Relaxed structures: TiPd2Zn3

One point defect at a time was put into TiPd2Zn3: Ti vacancy; Pd vacancy (next to 4 Pd, 1 Ti and 9 Zn); Zn-on-Pd antisite (next to 4 Pd, 4 Ti and 6 Zn). The perfect cell has 24 atoms. Its lattice was held, and the atoms relaxed.

A neutral Ti vacancy in TiPd2Zn3 (P4mm), 24-atom cell, spin-polarized, relaxed in r2SCAN:
{"group": "I4mm", "cell": {"a": 6.362, "c": 17.211}, "sites": [["Pd", "2a", 0, 0, 0.3134], ["Pd", "2a", 0, 0, 0.8409], ["Pd", "4b", 0, 0.5, 0.3354], ["Pd", "8c", 0.2452, 0.2452, 0.5793], ["Ti", "2a", 0, 0, 0.991], ["Ti", "4b", 0, 0.5, 0.0033], ["Zn", "2a", 0, 0, 0.1594], ["Zn", "2a", 0, 0, 0.6602], ["Zn", "4b", 0, 0.5, 0.1688], ["Zn", "8c", 0.2225, 0.2225, 0.4142], ["Zn", "8c", 0.2389, 0.2389, 0.7506]]}

A neutral Ti vacancy in TiPd2Zn3 (P4mm), 24-atom cell, spin-polarized, relaxed in PBEsol:
{"group": "I4mm", "cell": {"a": 6.353, "c": 16.952}, "sites": [["Pd", "2a", 0, 0, 0.3158], ["Pd", "2a", 0, 0, 0.839], ["Pd", "4b", 0, 0.5, 0.3354], ["Pd", "8c", 0.249, 0.249, 0.5785], ["Ti", "2a", 0, 0, 0.9908], ["Ti", "4b", 0, 0.5, 0.0038], ["Zn", "2a", 0, 0, 0.1612], ["Zn", "2a", 0, 0, 0.6588], ["Zn", "4b", 0, 0.5, 0.1691], ["Zn", "8c", 0.2258, 0.2258, 0.4147], ["Zn", "8c", 0.2399, 0.2399, 0.7503]]}

A neutral Pd vacancy (next to 4 Pd, 1 Ti and 9 Zn) in TiPd2Zn3 (P4mm), 24-atom cell, spin-polarized, relaxed in r2SCAN:
{"group": "I4mm", "cell": {"a": 6.362, "c": 17.211}, "sites": [["Pd", "2a", 0, 0, 0.8346], ["Pd", "4b", 0, 0.5, 0.3294], ["Pd", "8c", 0.2497, 0.2497, 0.0831], ["Ti", "2a", 0, 0, 0.5064], ["Ti", "2a", 0, 0, 0.9942], ["Ti", "4b", 0, 0.5, 0.4969], ["Zn", "2a", 0, 0, 0.1649], ["Zn", "2a", 0, 0, 0.6707], ["Zn", "4b", 0, 0.5, 0.1684], ["Zn", "8c", 0.23, 0.23, 0.4069], ["Zn", "8c", 0.2439, 0.2439, 0.2513]]}

A neutral Pd vacancy (next to 4 Pd, 1 Ti and 9 Zn) in TiPd2Zn3 (P4mm), 24-atom cell, spin-polarized, relaxed in PBEsol:
{"group": "I4mm", "cell": {"a": 6.353, "c": 16.952}, "sites": [["Pd", "2a", 0, 0, 0.835], ["Pd", "4b", 0, 0.5, 0.3301], ["Pd", "8c", 0.2482, 0.2482, 0.0819], ["Ti", "2a", 0, 0, 0.5068], ["Ti", "2a", 0, 0, 0.9942], ["Ti", "4b", 0, 0.5, 0.4967], ["Zn", "2a", 0, 0, 0.1655], ["Zn", "2a", 0, 0, 0.6706], ["Zn", "4b", 0, 0.5, 0.1681], ["Zn", "8c", 0.23, 0.23, 0.4076], ["Zn", "8c", 0.2438, 0.2438, 0.2515]]}

A neutral Zn-on-Pd antisite (next to 4 Pd, 4 Ti and 6 Zn) in TiPd2Zn3 (P4mm), 24-atom cell, spin-polarized, relaxed in r2SCAN:
{"group": "I4mm", "cell": {"a": 6.362, "c": 17.211}, "sites": [["Pd", "2a", 0, 0, 0.8329], ["Pd", "4b", 0, 0.5, 0.3331], ["Pd", "8c", 0.2497, 0.2497, 0.5793], ["Ti", "8c", 0.2468, 0.2468, 0.2489], ["Zn", "2a", 0, 0, 0.1562], ["Zn", "2a", 0, 0, 0.3417], ["Zn", "2a", 0, 0, 0.5025], ["Zn", "2a", 0, 0, 0.6612], ["Zn", "2a", 0, 0, 0.9982], ["Zn", "4b", 0, 0.5, 0.159], ["Zn", "4b", 0, 0.5, 0.499], ["Zn", "8c", 0.2497, 0.2497, 0.417]]}

A neutral Zn-on-Pd antisite (next to 4 Pd, 4 Ti and 6 Zn) in TiPd2Zn3 (P4mm), 24-atom cell, spin-polarized, relaxed in PBEsol:
{"group": "I4mm", "cell": {"a": 6.353, "c": 16.952}, "sites": [["Pd", "2a", 0, 0, 0.8314], ["Pd", "4b", 0, 0.5, 0.3312], ["Pd", "8c", 0.2492, 0.2492, 0.0798], ["Ti", "8c", 0.249, 0.249, 0.2486], ["Zn", "2a", 0, 0, 0.1589], ["Zn", "2a", 0, 0, 0.3403], ["Zn", "2a", 0, 0, 0.5029], ["Zn", "2a", 0, 0, 0.661], ["Zn", "2a", 0, 0, 0.9985], ["Zn", "4b", 0, 0.5, 0.1601], ["Zn", "4b", 0, 0.5, 0.4992], ["Zn", "8c", 0.2498, 0.2498, 0.417]]}
